Relaxed structures: LaYO3

In LaYO3, a fraction x of the La atoms was replaced by Lu. Every composition used one cell of 10 atoms with 2 of these sites, and the atoms and the lattice relaxed.

LaYO3 (P2/m), relaxed in LDA (VASP):
{"group": "P2/m", "cell": {"a": 5.844, "b": 3.767, "c": 6.493, "beta": 90.55}, "sites": [["La", "2m", 0.2367, 0, 0.3295], ["O", "1a", 0, 0, 0], ["O", "1f", 0, 0.5, 0.5], ["O", "2m", 0.3458, 0, 0.6789], ["O", "2n", 0.3593, 0.5, 0.1571], ["Y", "2n", 0.2576, 0.5, 0.835]]}

LaYO3 (P2/m), relaxed in GAM (VASP):
{"group": "P2/m", "cell": {"a": 6.182, "b": 3.873, "c": 6.543, "beta": 91.75}, "sites": [["La", "2m", 0.235, 0, 0.3237], ["O", "1a", 0, 0, 0], ["O", "1f", 0, 0.5, 0.5], ["O", "2m", 0.3465, 0, 0.6788], ["O", "2n", 0.3594, 0.5, 0.1567], ["Y", "2n", 0.2673, 0.5, 0.8285]]}

LaLuY2O6 (Pm), relaxed in LDA (VASP):
{"group": "Pm", "cell": {"a": 5.727, "b": 3.641, "c": 6.417, "beta": 90.59}, "sites": [["La", "1a", 0.2287, 0, 0.6578], ["Lu", "1a", 0.7464, 0, 0.3288], ["O", "1a", 0.3656, 0, 0.3254], ["O", "1a", 0.6743, 0, 0.6634], ["O", "1a", 0.9896, 0, 0.0194], ["O", "1b", 0.0068, 0.5, 0.471], ["O", "1b", 0.357, 0.5, 0.844], ["O", "1b", 0.6462, 0.5, 0.1718], ["Y", "1b", 0.2435, 0.5, 0.1701], ["Y", "1b", 0.742, 0.5, 0.8482]]}

LaLuY2O6 (Pm), relaxed in GAM (VASP):
{"group": "Pm", "cell": {"a": 6.031, "b": 3.699, "c": 6.581, "beta": 91.07}, "sites": [["La", "1a", 0.228, 0, 0.6549], ["Lu", "1a", 0.7455, 0, 0.3296], ["O", "1a", 0.3667, 0, 0.3283], ["O", "1a", 0.6812, 0, 0.6663], ["O", "1a", 0.9897, 0, 0.0236], ["O", "1b", 0.0118, 0.5, 0.4636], ["O", "1b", 0.3557, 0.5, 0.8421], ["O", "1b", 0.6421, 0.5, 0.17], ["Y", "1b", 0.2457, 0.5, 0.1694], ["Y", "1b", 0.7336, 0.5, 0.8521]]}

LuYO3 (P2/m), relaxed in r2SCAN (our DFT code):
{"group": "P2/m", "cell": {"a": 5.802, "b": 3.614, "c": 6.251, "beta": 90.11}, "sites": [["Lu", "2m", 0.2539, 0, 0.334], ["O", "1a", 0, 0, 0], ["O", "1f", 0, 0.5, 0.5], ["O", "2m", 0.3561, 0, 0.6635], ["O", "2n", 0.351, 0.5, 0.1701], ["Y", "2n", 0.2451, 0.5, 0.8319]]}

LuYO3 (P2/m), relaxed in LDA (VASP):
{"group": "P2/m", "cell": {"a": 5.67, "b": 3.576, "c": 6.186, "beta": 90.08}, "sites": [["Lu", "2m", 0.2517, 0, 0.334], ["O", "1a", 0, 0, 0], ["O", "1f", 0, 0.5, 0.5], ["O", "2m", 0.356, 0, 0.664], ["O", "2n", 0.3512, 0.5, 0.1697], ["Y", "2n", 0.2444, 0.5, 0.832]]}

LuYO3 (P2/m), relaxed in GAM (VASP):
{"group": "P2/m", "cell": {"a": 5.963, "b": 3.657, "c": 6.326, "beta": 90.06}, "sites": [["Lu", "2m", 0.252, 0, 0.3334], ["O", "1a", 0, 0, 0], ["O", "1f", 0, 0.5, 0.5], ["O", "2m", 0.3553, 0, 0.6654], ["O", "2n", 0.3516, 0.5, 0.1681], ["Y", "2n", 0.2495, 0.5, 0.8327]]}
